K4Bi3 (Cmcm)

This crystal was modelled from K4As3 (Cmcm; itself made from K4P3 by substitution) by replacing As by Bi.

How was it computed?
We optimised the atoms and lattice with plane-wave PBE in Quantum ESPRESSO, keeping the symmetry. We then ran r2SCAN (VASP) on the result. For comparison we relaxed it with the machine-learned potential PET-OMat-S.

Computing times, on virtual CPUs of a shared server
Method | k-points | One run
PBE (Quantum ESPRESSO) | 7×7×2 | 8.3 min on 16 CPUs
r2SCAN (VASP) | 7×7×2 | not given
PET-OMat-S | n/a | under 1 s on 1 CPU
One run is the wall time to compute the 14-atom cell from scratch, at fixed geometry with those k-points, plus any analysis of its bands, orbitals and charges, which differs between methods.

The density of states is a broadened average over interpolated bands, and can be 20% or more from the value at the Fermi level itself.

Where are the atoms?
data_K4Bi3
_symmetry_space_group_name_H-M 'Cmcm'
_symmetry_Int_Tables_number 63
_cell_length_a 5.56
_cell_length_b 12.741
_cell_length_c 17.572
_cell_angle_alpha 90
_cell_angle_beta 90
_cell_angle_gamma 90
loop_
_atom_site_label
_atom_site_fract_x
_atom_site_fract_y
_atom_site_fract_z
K1 0 0.1996 0.1052
K2 0 0.4705 0.25
K3 0 0.5 0
Bi1 0 0.1019 0.6081
Bi2 0 0.2333 0.75

What is known of its stability?
At 0 K, PET-OMat-S finds no imaginary vibration in a supercell of 56 atoms.

What does the calculation predict?
Property | PBE | PET-OMat-S | r2SCAN
Formation energy (eV/atom) | −0.361 | −0.341 | n/a
Volume per atom (Å³) | 44.45 | 44.18 | n/a
Bulk modulus (GPa) | n/a | 13 | n/a
Density of states within 0.4 eV of E_F (states/eV per atom) | 0.40 | n/a | 0.36

It has no band gap in PBE, and the states at the Fermi level are mainly Bi p.